Hexagonal Ru5Al3 from first principles

This crystal was built from Ru5Pt3 (P-6m2; itself made from Ru by substitution) by replacing Pt by Al.

How was it computed?
r2SCAN: meta-GGA DFT (our DFT code), gave the structure
HSE06: hybrid DFT (our DFT code), at the r2SCAN geometry
PBEsol: plane-wave DFT (our DFT code), relaxed for itself
PET-OMAD-S: machine-learned potential, relaxed for itself

Computing times, on virtual CPUs of a shared AMD EPYC server
Method | k-points | One run
r2SCAN (our DFT code) | 15×15×2 | 44 s on 1 CPU
PBEsol (our DFT code) | 15×15×2 | 39 s on 1 CPU
SCAN (GPAW) | 15×15×2 | not given
r2SCAN-L (VASP) | 15×15×2 | not given
HSE06 (our DFT code) | 12×12×2 | 50 s on 4 CPUs
HSEsol (our DFT code) | 12×12×2 | 50 s on 4 CPUs
PET-OMAD-S | n/a | under 1 s on 1 CPU
PBEsol+DMFT (w2dynamics) | 18×18×4 | not given
One run is the wall time to compute the 8-atom cell from scratch, at fixed geometry with those k-points, plus any analysis of its bands, orbitals and charges, which differs between methods. DMFT's k-points and times are for primitive cells, which can have fewer atoms, and one run covers its bands and all the iterations of its loop.

A machine-learned potential finds that this structure, once disturbed, distorts and gains at least 18 meV per atom. HSE06 tends to make a metal's bands too wide and its moments too large, so a GGA is often nearer to measurement. The density of states is a broadened average over interpolated bands, and can be 20% or more from the value at the Fermi level itself.

Where are the atoms?
data_Ru5Al3
_symmetry_space_group_name_H-M 'P-6m2'
_symmetry_Int_Tables_number 187
_cell_length_a 2.756
_cell_length_b 2.756
_cell_length_c 17.062
_cell_angle_alpha 90
_cell_angle_beta 90
_cell_angle_gamma 120
loop_
_atom_site_label
_atom_site_fract_x
_atom_site_fract_y
_atom_site_fract_z
Ru1 0.3333 0.6667 0.2458
Ru2 0.6667 0.3333 0.1229
Ru3 0.3333 0.6667 0
Al1 0.6667 0.3333 0.3643
Al2 0.3333 0.6667 0.5

What does the calculation predict?
Property | r2SCAN | HSE06 | PBEsol | PET-OMAD-S
Formation energy (eV/atom) | −0.072 | n/a | −0.054 | −0.046
Volume per atom (Å³) | 14.03 | n/a | 13.95 | 13.99
Bulk modulus (GPa) | n/a | n/a | 197 | 176
Density of states at E_F (states/eV per atom) | 0.66 | 0.46 | 0.70 | n/a
Highest phonon at Γ (cm⁻¹) | n/a | n/a | 360 | 326

It has no band gap in r2SCAN, and the states at the Fermi level are mainly Ru d. It has none in HSE06 or HSEsol either. Dynamical mean-field theory (PBEsol+DMFT in w2dynamics; U = 4.7 eV and J = 0.62 eV on Ru d) describes the paramagnet at 600 K. Such results depend on U and J. The paramagnet is a Fermi liquid. It has a mass enhancement of 1.2 and no large unscreened d moment.

What is known of its stability?
At 0 K, PBEsol finds no imaginary vibration at the zone centre.